Crystal record: Y2Cu2Zn (Immm)

Y2Cu2Zn was modelled from Y2Pt2Zn (Immm) by replacing Pt by Cu.

The geometry is from r2SCAN (our DFT code, 500 eV cutoff) under symmetry constraints. Values from PBEsol (our DFT code) follow a separate relaxation.

Computing times, on virtual CPUs of a shared AMD EPYC server
Method | k-points | One run
r2SCAN (our DFT code) | 10×10×10 | 78 s on 1 CPU
PBEsol (our DFT code) | 10×10×10 | 57 s on 1 CPU
OFR2 (VASP) | 10×10×10 | not given
TPSS (VASP) | 10×10×10 | not given
HSE06 (our DFT code) | 8×8×8 | 46 s on 6 CPUs
HSE03 (our DFT code) | 8×8×8 | 54 s on 6 CPUs
One run is the wall time to compute the 5-atom cell from scratch, at fixed geometry with those k-points, plus any analysis of its bands, orbitals and charges, which differs between methods.

The plasma energy is the unscreened one, from the bands' slopes on the Fermi surface, which was sampled on a fine grid of its own, and not on the k-mesh. It is not the plasmon's energy, which is shifted by transitions between bands. Among metals that have been measured, Drude fits to optical data mostly come within 10% of such values for simple and noble metals. They are up to about 40% lower for transition metals and their compounds, and lower still for strongly correlated ones. The mean over directions is a root mean square. The resistivity is only the part that phonons cause in a perfect, ordered crystal, by the Boltzmann equation with harmonic phonons and no thermal expansion. In tests, half of 74 compounds measured 1.1 to 2 times r2SCAN's value, or 1.2 to 2.1 times PBEsol's, in part from their defects. A quarter measured more, carbides often several times as much, and a few about a third less than was computed. The mean over directions is the inverse of the mean conductivity, and is near a polycrystal's value.

{"space_group": "Immm (No. 71)", "abc_angstrom": [4.259, 5.529, 8.303], "angles": [90, 90, 90], "sites": [["Zn", "2b", 0.5, 0, 0], ["Y", "4i", 0, 0, 0.2952], ["Cu", "4g", 0, 0.2743, 0]]}

At 0 K, r2SCAN finds no imaginary vibration in a supercell of 320 atoms.

Formation energy (eV/atom): r2SCAN gives −0.297, PBEsol gives −0.281
Volume per atom (Å³): r2SCAN gives 19.55, PBEsol gives 18.95
Resistivity from phonons at 300 K (mean over directions), in μΩ cm: r2SCAN gives 48.9, PBEsol gives 52.7
Drude plasma energy (mean over directions), in eV: r2SCAN gives 4.13, PBEsol gives 3.95

It has no band gap in r2SCAN. It has none in HSE06 or HSE03 either.